Relaxed structures: ScInO3

Biaxial strain was applied to ScInO3 in the (0001) plane. Positive strain is tensile. The atoms and the rest of the lattice relaxed, so that the only stress is the imposed one.

ScInO3 (R32), -1% biaxial strain in the (0001) plane, relaxed in r2SCAN (VASP):
{"group": "R32", "cell": {"a": 5.369, "c": 14.675}, "sites": [["In", "6c", 0, 0, 0.1056], ["O", "9d", 0, 0.3076, 0], ["O", "9e", 0, 0.7095, 0.5], ["Sc", "6c", 0, 0, 0.3951]]}

ScInO3 (R32), -1% biaxial strain in the (0001) plane, relaxed in PBE (VASP):
{"group": "R32", "cell": {"a": 5.411, "c": 14.806}, "sites": [["In", "6c", 0, 0, 0.1057], ["O", "9d", 0, 0.3095, 0], ["O", "9e", 0, 0.711, 0.5], ["Sc", "6c", 0, 0, 0.3948]]}

ScInO3 (R32), +1% biaxial strain in the (0001) plane, relaxed in r2SCAN (VASP):
{"group": "R32", "cell": {"a": 5.477, "c": 14.386}, "sites": [["In", "6c", 0, 0, 0.1071], ["O", "9d", 0, 0.3066, 0], ["O", "9e", 0, 0.7103, 0.5], ["Sc", "6c", 0, 0, 0.3935]]}

ScInO3 (R32), +1% biaxial strain in the (0001) plane, relaxed in PBE (VASP):
{"group": "R32", "cell": {"a": 5.52, "c": 14.526}, "sites": [["In", "6c", 0, 0, 0.1072], ["O", "9d", 0, 0.3088, 0], ["O", "9e", 0, 0.7118, 0.5], ["Sc", "6c", 0, 0, 0.3934]]}

ScInO3 (R32), +2% biaxial strain in the (0001) plane, relaxed in r2SCAN (VASP):
{"group": "R32", "cell": {"a": 5.532, "c": 14.25}, "sites": [["In", "6c", 0, 0, 0.1078], ["O", "9d", 0, 0.3063, 0], ["O", "9e", 0, 0.7107, 0.5], ["Sc", "6c", 0, 0, 0.3928]]}

ScInO3 (R32), +2% biaxial strain in the (0001) plane, relaxed in PBE (VASP):
{"group": "R32", "cell": {"a": 5.575, "c": 14.392}, "sites": [["In", "6c", 0, 0, 0.1078], ["O", "9d", 0, 0.3085, 0], ["O", "9e", 0, 0.7122, 0.5], ["Sc", "6c", 0, 0, 0.3927]]}

ScInO3 (R32), +2% biaxial strain in the (0001) plane, other dimensions held, relaxed in r2SCAN (VASP):
{"group": "R32", "cell": {"a": 5.532, "c": 14.529}, "sites": [["In", "6c", 0, 0, 0.1068], ["O", "9d", 0, 0.3068, 0], ["O", "9e", 0, 0.7102, 0.5], ["Sc", "6c", 0, 0, 0.3938]]}

ScInO3 (R32), +2% biaxial strain in the (0001) plane, other dimensions held, relaxed in PBE (VASP):
{"group": "R32", "cell": {"a": 5.575, "c": 14.665}, "sites": [["In", "6c", 0, 0, 0.1068], ["O", "9d", 0, 0.3091, 0], ["O", "9e", 0, 0.7118, 0.5], ["Sc", "6c", 0, 0, 0.3937]]}
